Crystal record: Co3GaC (Pm-3m)

The starting structure is a calculated one, made by putting other elements into a structure from the Materials Project or the Crystallography Open Database and relaxing it with the learned potential PET-OMat.

Method
r2SCAN: meta-GGA DFT (our DFT code), gave the structure
HSE06: hybrid DFT (our DFT code), relaxed for itself
PBEsol: plane-wave DFT (our DFT code), relaxed for itself
HSEsol+SOC: hybrid DFT (our DFT code), relaxed for itself

Computing times, on virtual CPUs of a shared AMD EPYC server
Method | k-points | One run
r2SCAN (our DFT code) | 10×10×10 | 17 s on 1 CPU
r2SCAN (VASP) | 10×10×10 | not given
PBEsol (our DFT code) | 10×10×10 | 10 s on 1 CPU
r2SCAN+rVV10 (our DFT code) | 10×10×10 | 46 s on 1 CPU
HSEsol+SOC (our DFT code) | 10×10×10 | 2.5 min on 16 CPUs
HSE06 (our DFT code) | 10×10×10 | 27 s on 6 CPUs
RPA@r2SCAN (VASP) | n/a | not given
PBEsol+DMFT (w2dynamics) | 18×18×18 | not given
One run is the wall time to compute the 5-atom cell from scratch, at fixed geometry with those k-points, plus any analysis of its bands, orbitals and charges, which differs between methods. The RPA's time for a cell covers about twenty starts of its program, on the primitive cell and several k-meshes, which count as one run. DMFT's k-points and times are for primitive cells, which can have fewer atoms, and one run covers its bands and all the iterations of its loop.

The properties listed below are for a state with no moment on Co. The formation energy's elemental references include diamond-cubic C. HSE06 tends to make a metal's bands too wide and its moments too large, so a GGA is often nearer to measurement. HSEsol+SOC tends to make a metal's bands too wide and its moments too large, so a GGA is often nearer to measurement. HSEsol is HSE06's screened hybrid on PBEsol in place of PBE. The density of states is a broadened average over interpolated bands, and can be 20% or more from the value at the Fermi level itself. A review of the runs doubts the density of states, as the average over energy may be far from the value at the Fermi level itself, and can even change the other way.

Properties
Property | r2SCAN | HSE06 | PBEsol | HSEsol+SOC
Formation energy (eV/atom) | 0.024 | 0.268 | −0.177 | n/a
Volume per atom (Å³) | 10.09 | 9.90 | 10.02 | 9.69
Bulk modulus (GPa) | 252 | 266 | 256 | n/a
Density of states at E_F (states/eV per atom) | 0.55 | 0.23 | 0.55 | 0.17
Shear modulus (GPa) | 111 | 111 | 116 | n/a
Debye temperature from elasticity (K) | 557 | 556 | 569 | n/a

It has no band gap in r2SCAN, and the states at the Fermi level are mainly Co d. It has none in HSEsol+SOC or HSE06 either. Local-orbital BLYP in the program SIESTA disagrees on the volume per atom, giving 10.99 Å³. Dynamical mean-field theory (PBEsol+DMFT in w2dynamics; U = 7.3 eV and J = 0.88 eV on Co d) describes the paramagnet at 600 K. Such results depend on U and J. The paramagnet is a Fermi liquid. It has a mass enhancement of 1.6 and no large unscreened d moment.

Stability
At 0 K, PBEsol finds no imaginary vibration at the zone centre, though the machine-learned potential MACE-MPA-0 finds it unstable, with imaginary vibration in a supercell of 40 atoms (down to 66i cm⁻¹). In r2SCAN it is unstable against its elements. The RPA's numerical error is about 5 meV per atom in a crystal with a clear gap and 15 in one without, or at times three times that, so it doesn't resolve smaller differences. Its formation energies count from magnetic elements whose own energies can be 0.1 to 0.2 eV per atom off. In RPA@r2SCAN (VASP), at the r2SCAN geometry, this crystal's formation energy from the elements is −0.004 eV/atom.

Structure
The crystal is cubic (Pm-3m). Its primitive cell in POSCAR format:
Co3GaC
1.0
3.6951 0 0
0 3.6951 0
0 0 3.6951
C Co Ga
1 3 1
Direct
0.5 0.5 0.5
0 0.5 0.5
0.5 0 0.5
0.5 0.5 0
0 0 0